Relaxed structures from a DFT study of 3C-SiC (F-43m) with Ga on 3.7% of the C sites (1.8×10²¹ cm⁻³); periodic array of neutral dopants, at the undoped r2SCAN lattice

They can include metastable forms, forms that only their symmetry keeps from distorting, and reference structures, such as a clean host or a free molecule. Many lattices were held, and may come from another functional.

A doped cell (GaSi27C26, net moment 0.7 μB), relaxed in r2SCAN on the undoped crystal's lattice:
{"group": "F-43m", "cell": {"a": 13.07}, "sites": [["C", "16e", 0.0832, 0.0832, 0.0832], ["C", "16e", 0.0833, 0.0833, 0.4167], ["C", "24g", 0.0833, 0.25, 0.25], ["C", "48h", 0.0804, 0.0804, 0.7495], ["Ga", "4d", 0.25, 0.25, 0.75], ["Si", "4b", 0, 0, 0.5], ["Si", "16e", 0.1553, 0.1553, 0.8447], ["Si", "16e", 0.1666, 0.1666, 0.1666], ["Si", "24f", 0, 0, 0.1668], ["Si", "48h", 0.0003, 0.1666, 0.3334]]}
